Orthorhombic BaSrAl4S8 from first principles

This crystal was modelled from BaAl2S4 (Cccm) by replacing 50% of the Ba by Sr in an ordered pattern.

How was it computed?
The geometry is from r2SCAN (VASP, 520 eV cutoff) under symmetry constraints. Single-point runs followed with G0W0@PBE (VASP). Values from PBEsol (GPAW) follow a separate relaxation.

Computing times, on virtual CPUs of a shared Intel Xeon server
Method | k-points | One run
r2SCAN (VASP) | 5×5×2 | not given
r2SCAN (GPAW) | 5×5×2 | 5.9 min on 4 CPUs
PBEsol (GPAW) | 5×5×2 | 3.5 min on 2 CPUs
rSCAN (GPAW) | 5×5×2 | 14 min on 4 CPUs
OFR2 (VASP) | 5×5×2 | not given
HSE06 (Quantum ESPRESSO) | 3×3×1 | not given
DD-r2SCANH (VASP) | 3×3×1 | not given
G0W0@PBE (VASP) | 3×3×2 | not given
evGW0@r2SCAN (VASP) | 2×2×1 | not given
One run is the wall time to compute the 14-atom cell from scratch, at fixed geometry with those k-points, plus any analysis of its bands, orbitals and charges, which differs between methods. One run of DD-r2SCANH (VASP) leaves out the run for its permittivity.

The G0W0@PBE gap is rough, as its basis and k-mesh aren't fully converged. The formation energy's elemental references include the S8 molecule.

Where are the atoms?
data_BaSrAl4S8
_symmetry_space_group_name_H-M 'C222'
_symmetry_Int_Tables_number 21
_cell_length_a 5.923
_cell_length_b 10.768
_cell_length_c 10.851
_cell_angle_alpha 90
_cell_angle_beta 90
_cell_angle_gamma 90
loop_
_atom_site_label
_atom_site_fract_x
_atom_site_fract_y
_atom_site_fract_z
Al1 0.0007 0.2592 0.2578
S1 0.25 0.25 0.4146
S2 0.25 0.25 0.0998
S3 0.2357 0.0921 0.7423
Sr1 0 0 0.5
Ba1 0 0 0

What is known of its stability?
At 0 K, PBEsol finds no imaginary vibration at the zone centre.

What does the calculation predict?
Property | r2SCAN | G0W0@PBE | PBEsol
Band gap (eV) | 4.22 | 5.17 | 3.71
Formation energy (eV/atom) | −1.726 | n/a | −1.497
Volume per atom (Å³) | 24.72 | n/a | 23.92
Bulk modulus (GPa) | 38 | n/a | 38

In r2SCAN the gap is nearly direct; the valence edge is mainly S p; the conduction edge is mainly Ba d and Sr d. The self-consistent evGW0@r2SCAN in the program VASP gives a band gap of 5.60 eV.